Relaxed structures: Zn2SnSe4

In Zn2SnSe4, a fraction x of the Se atoms was replaced by Te. Every composition used one cell of 7 atoms with 4 of these sites, and the atoms and the lattice relaxed.

Zn2SnSe4 (P-42m), relaxed in PBEsol+U (VASP):
{"group": "P-42m", "cell": {"a": 5.57, "c": 5.542}, "sites": [["Se", "4n", 0.2233, 0.2233, 0.7429], ["Sn", "1b", 0.5, 0.5, 0.5], ["Zn", "2e", 0, 0.5, 0]]}

Zn2SnSe4 (P-42m), relaxed in r2SCAN+D3(BJ)-ATM (our DFT code):
{"group": "P-42m", "cell": {"a": 5.632, "c": 5.549}, "sites": [["Se", "4n", 0.2279, 0.2279, 0.7423], ["Sn", "1b", 0.5, 0.5, 0.5], ["Zn", "2e", 0, 0.5, 0]]}

Zn2SnSe4 (P-42m), relaxed in OFR2 (VASP):
{"group": "P-42m", "cell": {"a": 5.611, "c": 5.536}, "sites": [["Se", "4n", 0.2259, 0.2259, 0.7414], ["Sn", "1b", 0.5, 0.5, 0.5], ["Zn", "2e", 0, 0.5, 0]]}

Zn2SnSe4 (P-42m), relaxed in HISS+SOC (our DFT code):
{"group": "P-42m", "cell": {"a": 5.666, "c": 5.534}, "sites": [["Se", "4n", 0.2323, 0.2323, 0.742], ["Sn", "1b", 0.5, 0.5, 0.5], ["Zn", "2e", 0, 0.5, 0]]}

Zn2SnSe4 (P-42m), relaxed in AM05 (SIESTA):
{"group": "P-42m", "cell": {"a": 5.615, "c": 5.55}, "sites": [["Se", "4n", 0.2212, 0.2212, 0.7406], ["Sn", "1b", 0.5, 0.5, 0.5], ["Zn", "2e", 0, 0.5, 0]]}

Zn2SnTeSe3 (Cm), relaxed in PBEsol (our DFT code):
{"group": "Cm", "cell": {"a": 7.994, "b": 8.155, "c": 5.667, "beta": 91.72}, "sites": [["Se", "2a", 0.2769, 0.5, 0.7512], ["Se", "4b", 0.0063, 0.2327, 0.256], ["Sn", "2a", 0.0032, 0.5, 0.4967], ["Te", "2a", 0.2058, 0, 0.7304], ["Zn", "4b", 0.2507, 0.2565, 0.0049]]}

Zn2SnTeSe3 (Cm), relaxed in HSE06 (our DFT code):
{"group": "Cm", "cell": {"a": 8.155, "b": 8.34, "c": 5.681, "beta": 91.74}, "sites": [["Se", "2a", 0.231, 0, 0.2491], ["Se", "4b", 0.4939, 0.2593, 0.7443], ["Sn", "2a", 0.4966, 0, 0.5038], ["Te", "2a", 0.2854, 0.5, 0.2684], ["Zn", "4b", 0.2496, 0.2431, 0.9951]]}

Zn2SnTeSe3 (Cm), relaxed in HISS+SOC (our DFT code):
{"group": "Cm", "cell": {"a": 8.107, "b": 8.285, "c": 5.648, "beta": 91.76}, "sites": [["Se", "2a", 0.232, 0, 0.249], ["Se", "4b", 0.4938, 0.2585, 0.7449], ["Sn", "2a", 0.4968, 0, 0.5038], ["Te", "2a", 0.2847, 0.5, 0.2676], ["Zn", "4b", 0.2495, 0.2428, 0.9948]]}

Zn2SnTe2Se2 (P2), relaxed in PBEsol (our DFT code):
{"group": "P2", "cell": {"a": 5.828, "b": 5.736, "c": 5.843, "beta": 92.08}, "sites": [["Se", "2e", 0.2488, 0.2229, 0.2362], ["Sn", "1d", 0.5, 0.4923, 0.5], ["Te", "2e", 0.2642, 0.781, 0.7893], ["Zn", "1a", 0, 0.4839, 0], ["Zn", "1b", 0, 0.0159, 0.5]]}

Zn2SnTe2Se2 (P2), relaxed in PBEsol+U (VASP):
{"group": "P2", "cell": {"a": 5.825, "b": 5.723, "c": 5.831, "beta": 92.1}, "sites": [["Se", "2e", 0.2478, 0.2225, 0.2364], ["Sn", "1d", 0.5, 0.4935, 0.5], ["Te", "2e", 0.2618, 0.781, 0.7898], ["Zn", "1a", 0, 0.4816, 0], ["Zn", "1b", 0, 0.0179, 0.5]]}

Zn2SnTe2Se2 (P2), relaxed in r2SCAN+D3(BJ)-ATM (our DFT code):
{"group": "P2", "cell": {"a": 5.824, "b": 5.796, "c": 5.901, "beta": 91.95}, "sites": [["Se", "2e", 0.2486, 0.2283, 0.2405], ["Sn", "1d", 0.5, 0.4919, 0.5], ["Te", "2e", 0.2621, 0.7759, 0.7835], ["Zn", "1a", 0, 0.4837, 0], ["Zn", "1b", 0, 0.0162, 0.5]]}

Zn2SnTe2Se2 (P2), relaxed in OFR2 (VASP):
{"group": "P2", "cell": {"a": 5.822, "b": 5.752, "c": 5.857, "beta": 92.01}, "sites": [["Se", "2e", 0.2492, 0.2253, 0.2378], ["Sn", "1d", 0.5, 0.4922, 0.5], ["Te", "2e", 0.2628, 0.7784, 0.7862], ["Zn", "1a", 0, 0.4838, 0], ["Zn", "1b", 0, 0.0166, 0.5]]}

Zn2SnTe2Se2 (P2), relaxed in HSE06 (our DFT code):
{"group": "P2", "cell": {"a": 5.835, "b": 5.879, "c": 5.97, "beta": 92.16}, "sites": [["Se", "2e", 0.2492, 0.2316, 0.2443], ["Sn", "1d", 0.5, 0.4923, 0.5], ["Te", "2e", 0.2636, 0.7719, 0.7805], ["Zn", "1a", 0, 0.4841, 0], ["Zn", "1b", 0, 0.0166, 0.5]]}

Zn2SnTe2Se2 (P2), relaxed in HISS+SOC (our DFT code):
{"group": "P2", "cell": {"a": 5.805, "b": 5.838, "c": 5.936, "beta": 92.18}, "sites": [["Se", "2e", 0.2489, 0.2323, 0.2452], ["Sn", "1d", 0.5, 0.4925, 0.5], ["Te", "2e", 0.2627, 0.7713, 0.7799], ["Zn", "1a", 0, 0.4834, 0], ["Zn", "1b", 0, 0.0171, 0.5]]}

Zn2SnTe2Se2 (P2), relaxed in AM05 (SIESTA):
{"group": "P2", "cell": {"a": 5.824, "b": 5.763, "c": 5.875, "beta": 92.15}, "sites": [["Se", "2e", 0.2489, 0.2202, 0.2332], ["Sn", "1d", 0.5, 0.4924, 0.5], ["Te", "2e", 0.2641, 0.7823, 0.7901], ["Zn", "1a", 0, 0.4836, 0], ["Zn", "1b", 0, 0.019, 0.5]]}

Zn2SnTe3Se (Cm), relaxed in PBEsol (our DFT code):
{"group": "Cm", "cell": {"a": 8.422, "b": 8.303, "c": 5.897, "beta": 91.38}, "sites": [["Se", "2a", 0.2645, 0.5, 0.7516], ["Sn", "2a", 0.0045, 0.5, 0.5052], ["Te", "2a", 0.2223, 0, 0.7374], ["Te", "4b", 0.0048, 0.2141, 0.2587], ["Zn", "4b", 0.2495, 0.2583, 0.9942]]}

Zn2SnTe3Se (Cm), relaxed in HSE06 (our DFT code):
{"group": "Cm", "cell": {"a": 8.627, "b": 8.464, "c": 5.917, "beta": 91.46}, "sites": [["Se", "2a", 0.2562, 0.5, 0.7512], ["Sn", "2a", 0.0045, 0.5, 0.5055], ["Te", "2a", 0.2312, 0, 0.7374], ["Te", "4b", 0.0048, 0.222, 0.2584], ["Zn", "4b", 0.2493, 0.2584, 0.9945]]}

Zn2SnTe3Se (Cm), relaxed in HISS+SOC (our DFT code):
{"group": "Cm", "cell": {"a": 8.573, "b": 8.424, "c": 5.886, "beta": 91.46}, "sites": [["Se", "2a", 0.2556, 0.5, 0.7515], ["Sn", "2a", 0.0043, 0.5, 0.5057], ["Te", "2a", 0.2316, 0, 0.7387], ["Te", "4b", 0.0049, 0.2232, 0.2579], ["Zn", "4b", 0.2493, 0.2588, 0.9942]]}

Zn2SnTe4 (P-42m), relaxed in PBEsol (our DFT code):
{"group": "P-42m", "cell": {"a": 5.996, "c": 6.007}, "sites": [["Sn", "1b", 0.5, 0.5, 0.5], ["Te", "4n", 0.2194, 0.2194, 0.742], ["Zn", "2e", 0, 0.5, 0]]}

Zn2SnTe4 (P-42m), relaxed in PBEsol+U (VASP):
{"group": "P-42m", "cell": {"a": 5.988, "c": 6.005}, "sites": [["Sn", "1b", 0.5, 0.5, 0.5], ["Te", "4n", 0.2192, 0.2192, 0.7431], ["Zn", "2e", 0, 0.5, 0]]}

Zn2SnTe4 (P-42m), relaxed in r2SCAN+D3(BJ)-ATM (our DFT code):
{"group": "P-42m", "cell": {"a": 6.067, "c": 6.013}, "sites": [["Sn", "1b", 0.5, 0.5, 0.5], ["Te", "4n", 0.225, 0.225, 0.7435], ["Zn", "2e", 0, 0.5, 0]]}

Zn2SnTe4 (P-42m), relaxed in OFR2 (VASP):
{"group": "P-42m", "cell": {"a": 6.019, "c": 5.988}, "sites": [["Sn", "1b", 0.5, 0.5, 0.5], ["Te", "4n", 0.2222, 0.2222, 0.7428], ["Zn", "2e", 0, 0.5, 0]]}

Zn2SnTe4 (P-42m), relaxed in HSE06 (our DFT code):
{"group": "P-42m", "cell": {"a": 6.13, "c": 6.033}, "sites": [["Sn", "1b", 0.5, 0.5, 0.5], ["Te", "4n", 0.2279, 0.2279, 0.7421], ["Zn", "2e", 0, 0.5, 0]]}

Zn2SnTe4 (P-42m), relaxed in HISS+SOC (our DFT code):
{"group": "P-42m", "cell": {"a": 6.098, "c": 6.002}, "sites": [["Sn", "1b", 0.5, 0.5, 0.5], ["Te", "4n", 0.2286, 0.2286, 0.7427], ["Zn", "2e", 0, 0.5, 0]]}

Zn2SnTe4 (P-42m), relaxed in AM05 (SIESTA):
{"group": "P-42m", "cell": {"a": 6.027, "c": 5.988}, "sites": [["Sn", "1b", 0.5, 0.5, 0.5], ["Te", "4n", 0.2178, 0.2178, 0.7411], ["Zn", "2e", 0, 0.5, 0]]}
